Computed properties of Hg3CdTe4 (Pc)

This crystal was built from Hg3ZnTe4 (I-42m) by rearranging the Zn and Hg atoms into a pattern of space group Pc, then replacing Zn by Cd.

The geometry is from r2SCAN (VASP, 450 eV cutoff) under symmetry constraints. Single-point runs followed with the hybrid HSE06 (VASP). Values from PBEsol (VASP) and the machine-learned potential PET-MAD-S 1.6+D3(BJ) follow a separate relaxation.

Computing times, on virtual CPUs of a shared Intel Xeon server
Method | k-points | One run
r2SCAN (VASP) | 3×3×3 | 5.4 min on 8 CPUs
PBEsol (VASP) | 3×3×3 | 4.5 min on 2 CPUs
HSE06 (VASP) | 2×2×2 | 4.9 min on 16 CPUs
HSEsol (VASP) | 2×2×2 | 4.6 min on 16 CPUs
PET-MAD-S 1.6+D3(BJ) | n/a | under 1 s on 1 CPU
One run is the wall time to compute the 16-atom cell from scratch, at fixed geometry with those k-points, plus any analysis of its bands, orbitals and charges, which differs between methods.

Spin-orbit coupling is left out of the properties listed below, though the crystal holds Hg and Te.

The crystal is monoclinic, Pc (No. 7), with a = 8.044 Å, b = 9.303 Å, c = 8.050 Å, β = 109.3°. Its sites are Cd 2a (0.501, 0.375, 0.000); Hg 2a (0.000, 0.125, 0.000), 2a (0.000, 0.625, 0.000), 2a (0.500, 0.125, 0.500); Te 2a (0.625, 0.375, 0.374), 2a (0.125, 0.125, 0.375), 2a (0.126, 0.625, 0.375), 2a (0.625, 0.125, 0.875). Cd has 4 Te at 2.84 Å; Hg has 4 Te at 2.85 Å.

At 0 K, PET-MAD-S 1.6+D3(BJ) finds no imaginary vibration in a supercell of 64 atoms.

Property | r2SCAN | HSE06 | PBEsol | PET-MAD-S 1.6+D3(BJ)
Band gap (eV) | 0.00 | 0.24 | 0.00 | n/a
Formation energy (eV/atom) | −0.281 | n/a | −0.199 | −0.277
Volume per atom (Å³) | 35.53 | n/a | 34.53 | 34.76
Bulk modulus (GPa) | n/a | n/a | n/a | 41

It has no band gap in r2SCAN. BEEF-vdW in the program VASP disagrees on the volume per atom, giving 38.09 Å³.

The measured band gap is 0.136 eV at 7 K (Littler et al., 1989; one of 2 reports; on samples of about this composition whose sites are disordered), while HSE06 gives 0.24 eV.